Trigonal Ca4GaSb from first principles

The starting structure is that of Mg2Pb (Fm-3m), with Pb replaced by equal parts of Ga and Sb and Mg replaced by Ca in one ordered arrangement.

We optimised the atoms and lattice with plane-wave PBEsol in GPAW, keeping the symmetry. For comparison we relaxed it with the machine-learned potential PET-MAD-S 1.6.

Computing times, on virtual CPUs of a shared server
Method | k-points | One run
PBEsol (GPAW) | 8×8×8 | 6.4 min on 8 CPUs
LAK (VASP) | 8×8×8 | not given
PET-MAD-S 1.6 | n/a | under 1 s on 1 CPU
One run is the wall time to compute the 6-atom cell from scratch, at fixed geometry with those k-points, plus any analysis of its bands, orbitals and charges, which differs between methods.

The crystal is trigonal (R-3m). Its primitive cell in fractional coordinates:
a, b, c = 5.166, 5.166, 9.003 Å; α, β, γ = 90°, 106.67°, 120°
Ca 0.263 0.1315 0.3946
Ca 0.7641 0.382 0.1462
Ca 0.2359 0.618 0.8538
Ca 0.737 0.8685 0.6054
Ga 0 0.5 0.5
Sb 0 0 0

Property | Method and value
Formation energy (eV/atom) | PBEsol gives −0.576, PET-MAD-S 1.6 gives −0.711
Volume per atom (Å³) | PBEsol gives 32.72, PET-MAD-S 1.6 gives 33.74
Bulk modulus (GPa) | PET-MAD-S 1.6 gives 32

It has no band gap in PBEsol.

At 0 K, PET-MAD-S 1.6 finds no imaginary vibration in a supercell of 24 atoms.